Relaxed structures: PtTe2

In PtTe2, a fraction x of the Pt atoms was replaced by Ni. Every composition used one cell of 9 atoms with 3 of these sites, and the atoms and the lattice relaxed.

PtTe2 (P-3m1), relaxed in r2SCAN (VASP):
{"group": "P-3m1", "cell": {"a": 4.046, "c": 5.488}, "sites": [["Pt", "1a", 0, 0, 0], ["Te", "2d", "1/3", "2/3", 0.249]]}

PtTe2 (P-3m1), relaxed in rMS-RPBEl (VASP):
{"group": "P-3m1", "cell": {"a": 4.052, "c": 5.219}, "sites": [["Pt", "1a", 0, 0, 0], ["Te", "2d", "1/3", "2/3", 0.2567]]}

NiPt2Te6 (R-3), relaxed in LDA (Quantum ESPRESSO):
{"group": "R-3", "cell": {"a": 6.864, "c": 15.271}, "sites": [["Ni", "3a", 0, 0, 0], ["Pt", "6c", 0, 0, 0.3324], ["Te", "18f", 0.0024, 0.3227, 0.0873]]}

NiPt2Te6 (R-3), relaxed in r2SCAN (VASP):
{"group": "R-3", "cell": {"a": 6.908, "c": 16.376}, "sites": [["Ni", "3a", 0, 0, 0], ["Pt", "6c", 0, 0, 0.3325], ["Te", "18f", 0.002, 0.3236, 0.0821]]}

NiPt2Te6 (R-3), relaxed in rMS-RPBEl (VASP):
{"group": "R-3", "cell": {"a": 6.906, "c": 15.635}, "sites": [["Ni", "3a", 0, 0, 0], ["Pt", "6c", 0, 0, 0.3325], ["Te", "18f", 0.002, 0.3237, 0.0848]]}

Ni2PtTe6 (R-3), relaxed in r2SCAN (VASP):
{"group": "R-3", "cell": {"a": 6.803, "c": 16.292}, "sites": [["Ni", "6c", 0, 0, 0.1658], ["Pt", "3b", 0, 0, 0.5], ["Te", "18f", 0.0019, 0.6552, 0.419]]}

NiTe2 (P-3m1), relaxed in r2SCAN (VASP):
{"group": "P-3m1", "cell": {"a": 3.866, "c": 5.366}, "sites": [["Ni", "1a", 0, 0, 0], ["Te", "2d", "1/3", "2/3", 0.7581]]}

NiTe2 (P-3m1), relaxed in rMS-RPBEl (VASP):
{"group": "P-3m1", "cell": {"a": 3.853, "c": 5.167}, "sites": [["Ni", "1a", 0, 0, 0], ["Te", "2d", "1/3", "2/3", 0.7497]]}
